Hexagonal Zr2Zn2GaGe from first principles

Zr2Zn2GaGe was derived from Zr2Zn2GaAl (P-6m2) by replacing Al by Ge.

Method
We optimised the atoms and lattice with plane-wave r2SCAN, keeping the symmetry. For comparison we relaxed it with the hybrid HSE06.

Computing times, on virtual CPUs of a shared AMD EPYC server
Method | k-points | One run
r2SCAN | 10×10×6 | 52 s on 1 CPU
r2SCAN (second run) | 10×10×6 | 32 s on 1 CPU
HSEsol | 8×8×5 | 59 s on 4 CPUs
HSE06 | 8×8×5 | 62 s on 4 CPUs
One run is the wall time to compute the 6-atom cell from scratch, at fixed geometry with those k-points, plus any analysis of its bands, orbitals and charges, which differs between methods.

A machine-learned potential finds that this structure, once disturbed, distorts and gains at least 51 meV per atom. The plasma energy is the unscreened one, from the bands' slopes on the Fermi surface, which was sampled on a fine grid of its own, and not on the k-mesh. It is not the plasmon's energy, which is shifted by transitions between bands. Among metals that have been measured, Drude fits to optical data mostly come within 10% of such values for simple and noble metals. They are up to about 40% lower for transition metals and their compounds, and lower still for strongly correlated ones. The mean over directions is a root mean square, and can be far from the value in any one direction: here the values in the basal plane and along c differ by a factor of up to 2.6. The product ρλ of resistivity and mean free path follows from the Fermi surface alone, which was sampled on a fine grid of its own, and not on the k-mesh. It assumes one mean free path λ for all electrons, and gives neither ρ nor λ by itself. The smaller it is, the less resistivity a thin film's or wire's surfaces add. As a guide to real films it is rough: among metals that have been measured, fits to resistivity against thickness match it for some, and are larger for most, at times tenfold. The mean over directions is a harmonic one, and can be far from the value in any one direction: here the values in the basal plane and along c differ by a factor of up to 5.5. HSE06 tends to make a metal's bands too wide and its moments too large, so a GGA is often nearer to measurement.

Structure
The crystal is hexagonal (P-6m2). Its primitive cell in extended XYZ format, in Å:
6
Lattice="4.2128 0 0 -2.1064 3.6484 0 0 0 6.6508" pbc="T T T"
Ge 2.106 1.216 0
Zn 0 2.432 0
Zn 2.106 1.216 3.325
Ga 0 2.432 3.325
Zr 0 0 1.656
Zr 0 0 4.995

Stability
At 0 K, PBEsol in a DFT program finds no imaginary vibration at the zone centre, though the machine-learned potential PET-OMAD-S finds it unstable, with imaginary vibration in a supercell of 48 atoms (down to 43i cm⁻¹).

Properties
Property | Method and value
Formation energy (eV/atom) | r2SCAN gives −0.523, HSE06 gives −0.511
Volume per atom (Å³) | r2SCAN gives 17.04, HSE06 gives 17.10
Drude plasma energy (mean over directions), in eV | r2SCAN gives 3.73
Resistivity times mean free path, ρλ (mean over directions), in 10⁻¹⁶ Ω m² | r2SCAN gives 22.4

It has no band gap in r2SCAN, and the states at the Fermi level are mainly Zr d. It has none in HSEsol or HSE06 either.